Relaxed structures: Cs3H2F

The crystal structure of Cs3H2F was changed from Cmcm to I4/mmm, P-3m1 or Immm. The composition was held, and the atoms and the lattice relaxed within each structure's symmetry.

Cs3H2F (Cmcm), relaxed in PBEsol+D3 (GPAW):
{"group": "Cmcm", "cell": {"a": 6.072, "b": 18.232, "c": 6.075}, "sites": [["Cs", "4c", 0, 0.08, 0.75], ["Cs", "4c", 0, 0.2441, 0.25], ["Cs", "4c", 0, 0.4161, 0.75], ["F", "4c", 0, 0.0818, 0.25], ["H", "4c", 0, 0.2489, 0.75], ["H", "4c", 0, 0.4154, 0.25]]}

Cs3H2F (Cmcm), relaxed in r2SCAN+D3(BJ) (GPAW):
{"group": "Cmcm", "cell": {"a": 6.172, "b": 18.567, "c": 6.176}, "sites": [["Cs", "4c", 0, 0.0785, 0.75], ["Cs", "4c", 0, 0.2419, 0.25], ["Cs", "4c", 0, 0.4154, 0.75], ["F", "4c", 0, 0.0815, 0.25], ["H", "4c", 0, 0.248, 0.75], ["H", "4c", 0, 0.4152, 0.25]]}

Cs3H2F (I4/mmm), relaxed in PBEsol (VASP):
{"group": "I4/mmm", "cell": {"a": 4.331, "c": 18.377}, "sites": [["Cs", "2a", 0, 0, 0], ["Cs", "4e", 0, 0, 0.3371], ["F", "2b", 0, 0, 0.5], ["H", "4e", 0, 0, 0.1663]]}

Cs3H2F (I4/mmm), relaxed in PBEsol+D3 (GPAW):
{"group": "I4/mmm", "cell": {"a": 4.291, "c": 18.214}, "sites": [["Cs", "2a", 0, 0, 0], ["Cs", "4e", 0, 0, 0.3364], ["F", "2b", 0, 0, 0.5], ["H", "4e", 0, 0, 0.1665]]}

Cs3H2F (I4/mmm), relaxed in r2SCAN+D3(BJ) (GPAW):
{"group": "I4/mmm", "cell": {"a": 4.363, "c": 18.525}, "sites": [["Cs", "2a", 0, 0, 0], ["Cs", "4e", 0, 0, 0.3373], ["F", "2b", 0, 0, 0.5], ["H", "4e", 0, 0, 0.1665]]}

Cs3H2F (P-3m1), relaxed in HSE06 (VASP):
{"group": "P-3m1", "cell": {"a": 4.428, "c": 10.895}, "sites": [["Cs", "1a", 0, 0, 0], ["Cs", "2d", "1/3", "2/3", 0.3441], ["F", "1b", 0, 0, 0.5], ["H", "2d", "1/3", "2/3", 0.828]]}

Cs3H2F (P-3m1), relaxed in PBEsol (VASP):
{"group": "P-3m1", "cell": {"a": 4.335, "c": 10.684}, "sites": [["Cs", "1a", 0, 0, 0], ["Cs", "2d", "1/3", "2/3", 0.3437], ["F", "1b", 0, 0, 0.5], ["H", "2d", "1/3", "2/3", 0.8283]]}

Cs3H2F (P-3m1), relaxed in PBEsol+D3 (GPAW):
{"group": "P-3m1", "cell": {"a": 4.295, "c": 10.589}, "sites": [["Cs", "1a", 0, 0, 0], ["Cs", "2d", "1/3", "2/3", 0.3418], ["F", "1b", 0, 0, 0.5], ["H", "2d", "1/3", "2/3", 0.8292]]}

Cs3H2F (P-3m1), relaxed in r2SCAN+D3(BJ) (GPAW):
{"group": "P-3m1", "cell": {"a": 4.362, "c": 10.828}, "sites": [["Cs", "1a", 0, 0, 0], ["Cs", "2d", "1/3", "2/3", 0.3452], ["F", "1b", 0, 0, 0.5], ["H", "2d", "1/3", "2/3", 0.8275]]}

Cs3H2F (Immm), relaxed in PBEsol (VASP):
{"group": "Immm", "cell": {"a": 4.327, "b": 6.134, "c": 13.054}, "sites": [["Cs", "2a", 0, 0, 0], ["Cs", "4i", 0, 0, 0.3411], ["F", "2d", 0, 0.5, 0], ["H", "4j", 0, 0.5, 0.3324]]}

Cs3H2F (Immm), relaxed in PBEsol+D3 (GPAW):
{"group": "Immm", "cell": {"a": 4.287, "b": 6.076, "c": 12.936}, "sites": [["Cs", "2a", 0, 0, 0], ["Cs", "4i", 0, 0, 0.3394], ["F", "2d", 0, 0.5, 0], ["H", "4j", 0, 0.5, 0.3324]]}

Cs3H2F (Immm), relaxed in r2SCAN+D3(BJ) (GPAW):
{"group": "Immm", "cell": {"a": 4.353, "b": 6.18, "c": 13.205}, "sites": [["Cs", "2a", 0, 0, 0], ["Cs", "4i", 0, 0, 0.342], ["F", "2d", 0, 0.5, 0], ["H", "4j", 0, 0.5, 0.332]]}
